Relaxed structures: Sc3In2N5

In Sc3In2N5, a fraction x of the In atoms was replaced by Al. Every composition used one cell of 10 atoms with 2 of these sites, and the atoms and the lattice relaxed.

Sc3AlInN5 (Imm2), relaxed in PBEsol (VASP):
{"group": "Imm2", "cell": {"a": 3.139, "b": 4.475, "c": 15.6}, "sites": [["Al", "2a", 0, 0, 0.8022], ["In", "2a", 0, 0, 0.2006], ["N", "2b", 0, 0.5, 0.002], ["N", "2b", 0, 0.5, 0.2105], ["N", "2b", 0, 0.5, 0.393], ["N", "2b", 0, 0.5, 0.5935], ["N", "2b", 0, 0.5, 0.8035], ["Sc", "2a", 0, 0, 0.3968], ["Sc", "2a", 0, 0, 0.6011], ["Sc", "2a", 0, 0, 0.9968]]}
